Crystal record: SnSi4CGe4 (R3m)

The starting structure is that of SiGe (F-43m), with 1/5 of the Ge replaced by C and 1/5 of the Si replaced by Sn in one ordered arrangement.

How was it computed?
We optimised the atoms and lattice with plane-wave PBEsol in VASP, keeping the symmetry. For comparison we relaxed it with the machine-learned potential PET-MAD-S 1.6.

Computing times, on virtual CPUs of a shared server
Method | k-points | One run
PBEsol (VASP) | 10×10×10 | 2.5 min on 8 CPUs
r2SCAN (VASP) | 10×10×10 | 8.1 min on 8 CPUs
PET-MAD-S 1.6 | n/a | under 1 s on 1 CPU
One run is the wall time to compute the 10-atom cell from scratch, at fixed geometry with those k-points, plus any analysis of its bands, orbitals and charges, which differs between methods.

A machine-learned potential finds that this structure, once disturbed, distorts and gains at least 119 meV per atom. The density of states is a broadened average over interpolated bands, and can be 20% or more from the value at the Fermi level itself. The formation energy's elemental references include diamond-cubic C.

Where are the atoms?
The crystal is trigonal (R3m). Its primitive cell in POSCAR format:
SnSi4CGe4
1.0
-3.8337 0 0
1.9168 -3.3201 0
1.9168 1.1067 15.9267
C Si Ge Sn
1 4 4 1
Direct
0.9083 0.4541 0.3624
0.9998 0.9999 0.9996
0.1977 0.5989 0.7966
0.3958 0.1979 0.5937
0.5945 0.7973 0.3918
0.298 0.649 0.947
0.4962 0.2481 0.7442
0.6945 0.8473 0.5418
0.0986 0.0493 0.1479
0.8166 0.4083 0.2249

What does the calculation predict?
Property | Method and value
Formation energy (eV/atom) | PBEsol gives 0.338, PET-MAD-S 1.6 gives 0.341
Volume per atom (Å³) | PBEsol gives 20.27, PET-MAD-S 1.6 gives 20.38
Bulk modulus (GPa) | PET-MAD-S 1.6 gives 81
Density of states at E_F (states/eV per atom) | PBEsol gives 0.13

It has no band gap in PBEsol.

What is known of its stability?
At 0 K, PET-MAD-S 1.6 finds it unstable, with imaginary vibration in a supercell of 40 atoms (down to 49i cm⁻¹). In PBEsol it is unstable against its elements.